Relaxed structures: MgNiFe4O8

Biaxial strain was applied to MgNiFe4O8 in the (0001) plane. Positive strain is tensile. Indices refer to the conventional cell of the ordered crystal (R3m). On the cubic axes of the simpler crystal in which Fe and Ni aren't told apart, (0001) is of the type {111}. The atoms and the rest of the lattice relaxed, so that the only stress is the imposed one.

MgNiFe4O8 (R3m), spin-polarized, relaxed in PBEsol (VASP) (doubtful):
{"group": "R3m", "cell": {"a": 5.687, "c": 14.289}, "sites": [["Fe", "3a", 0, 0, 0.8794], ["Fe", "9b", 0.1684, 0.3368, 0.3338], ["Mg", "3a", 0, 0, 0.126], ["Ni", "3a", 0, 0, 0.4988], ["O", "3a", 0, 0, 0.2645], ["O", "3a", 0, 0, 0.742], ["O", "9b", 0.0282, 0.5141, 0.2555], ["O", "9b", 0.1817, 0.3634, 0.0738]]}

MgNiFe4O8 (R3m), -0.8% biaxial strain in the (0001) plane, spin-polarized, not the ground state, relaxed in r2SCAN (VASP):
{"group": "R3m", "cell": {"a": 5.924, "c": 14.605}, "sites": [["Fe", "3a", 0, 0, 0.8762], ["Fe", "9b", 0.0071, 0.5035, 0.0015], ["Mg", "3a", 0, 0, 0.1244], ["Ni", "3a", 0, 0, 0.4986], ["O", "3a", 0, 0, 0.2585], ["O", "3a", 0, 0, 0.7437], ["O", "9b", 0.0162, 0.5081, 0.2534], ["O", "9b", 0.1778, 0.3556, 0.0779]]}

MgNiFe4O8 (R3m), -0.8% biaxial strain in the (0001) plane, spin-polarized, not the ground state, relaxed in PBEsol (VASP) (doubtful):
{"group": "R3m", "cell": {"a": 5.63, "c": 14.542}, "sites": [["Fe", "3a", 0, 0, 0.1248], ["Fe", "9b", 0.0016, 0.5008, 0.9995], ["Mg", "3a", 0, 0, 0.8724], ["Ni", "3a", 0, 0, 0.5027], ["O", "3a", 0, 0, 0.2589], ["O", "3a", 0, 0, 0.7361], ["O", "9b", 0.0283, 0.5141, 0.2596], ["O", "9b", 0.1793, 0.3586, 0.0759]]}

MgNiFe4O8 (R3m), -1.6% biaxial strain in the (0001) plane, spin-polarized, not the ground state, relaxed in r2SCAN (VASP):
{"group": "R3m", "cell": {"a": 5.876, "c": 14.713}, "sites": [["Fe", "3a", 0, 0, 0.1247], ["Fe", "9b", 0.17, 0.3401, 0.3317], ["Mg", "3a", 0, 0, 0.8744], ["Ni", "3a", 0, 0, 0.5015], ["O", "3a", 0, 0, 0.2563], ["O", "3a", 0, 0, 0.7414], ["O", "9b", 0.0216, 0.5108, 0.2554], ["O", "9b", 0.1749, 0.3499, 0.0801]]}

MgNiFe4O8 (R3m), -1.6% biaxial strain in the (0001) plane, spin-polarized, not the ground state, relaxed in PBEsol (VASP) (doubtful):
{"group": "R3m", "cell": {"a": 5.585, "c": 14.664}, "sites": [["Fe", "3a", 0, 0, 0.126], ["Fe", "9b", 0.0022, 0.5011, 0.9994], ["Mg", "3a", 0, 0, 0.871], ["Ni", "3a", 0, 0, 0.5029], ["O", "3a", 0, 0, 0.2588], ["O", "3a", 0, 0, 0.736], ["O", "9b", 0.0277, 0.5139, 0.2594], ["O", "9b", 0.1793, 0.3587, 0.0762]]}

MgNiFe4O8 (R3m), -2.4% biaxial strain in the (0001) plane, spin-polarized, not the ground state, relaxed in r2SCAN (VASP):
{"group": "R3m", "cell": {"a": 5.828, "c": 14.822}, "sites": [["Fe", "3a", 0, 0, 0.8745], ["Fe", "9b", 0.0063, 0.5032, 0.0017], ["Mg", "3a", 0, 0, 0.1268], ["Ni", "3a", 0, 0, 0.4983], ["O", "3a", 0, 0, 0.2587], ["O", "3a", 0, 0, 0.7437], ["O", "9b", 0.0169, 0.5084, 0.2531], ["O", "9b", 0.1772, 0.3543, 0.0779]]}

MgNiFe4O8 (R3m), -2.4% biaxial strain in the (0001) plane, spin-polarized, not the ground state, relaxed in PBEsol (VASP) (doubtful):
{"group": "R3m", "cell": {"a": 5.54, "c": 14.782}, "sites": [["Fe", "3a", 0, 0, 0.8728], ["Fe", "9b", 0.1681, 0.3362, 0.334], ["Mg", "3a", 0, 0, 0.1304], ["Ni", "3a", 0, 0, 0.4969], ["O", "3a", 0, 0, 0.2641], ["O", "3a", 0, 0, 0.7413], ["O", "9b", 0.0254, 0.5127, 0.2567], ["O", "9b", 0.1803, 0.3607, 0.0741]]}

MgNiFe4O8 (R3m), -2.4% biaxial strain in the (0001) plane, other dimensions held, spin-polarized, not the ground state, relaxed in r2SCAN (VASP):
{"group": "R3m", "cell": {"a": 5.828, "c": 14.501}, "sites": [["Fe", "3a", 0, 0, 0.8754], ["Fe", "9b", 0.0065, 0.5032, 0.0015], ["Mg", "3a", 0, 0, 0.1254], ["Ni", "3a", 0, 0, 0.4985], ["O", "3a", 0, 0, 0.2581], ["O", "3a", 0, 0, 0.7437], ["O", "9b", 0.0168, 0.5084, 0.2531], ["O", "9b", 0.177, 0.3541, 0.0784]]}

MgNiFe4O8 (R3m), -2.4% biaxial strain in the (0001) plane, other dimensions held, spin-polarized, not the ground state, relaxed in PBEsol (VASP) (doubtful):
{"group": "R3m", "cell": {"a": 5.54, "c": 14.33}, "sites": [["Fe", "3a", 0, 0, 0.8768], ["Fe", "9b", 0.1693, 0.3386, 0.3338], ["Mg", "3a", 0, 0, 0.1293], ["Ni", "3a", 0, 0, 0.4984], ["O", "3a", 0, 0, 0.2643], ["O", "3a", 0, 0, 0.743], ["O", "9b", 0.0282, 0.5141, 0.2542], ["O", "9b", 0.1806, 0.3613, 0.0748]]}
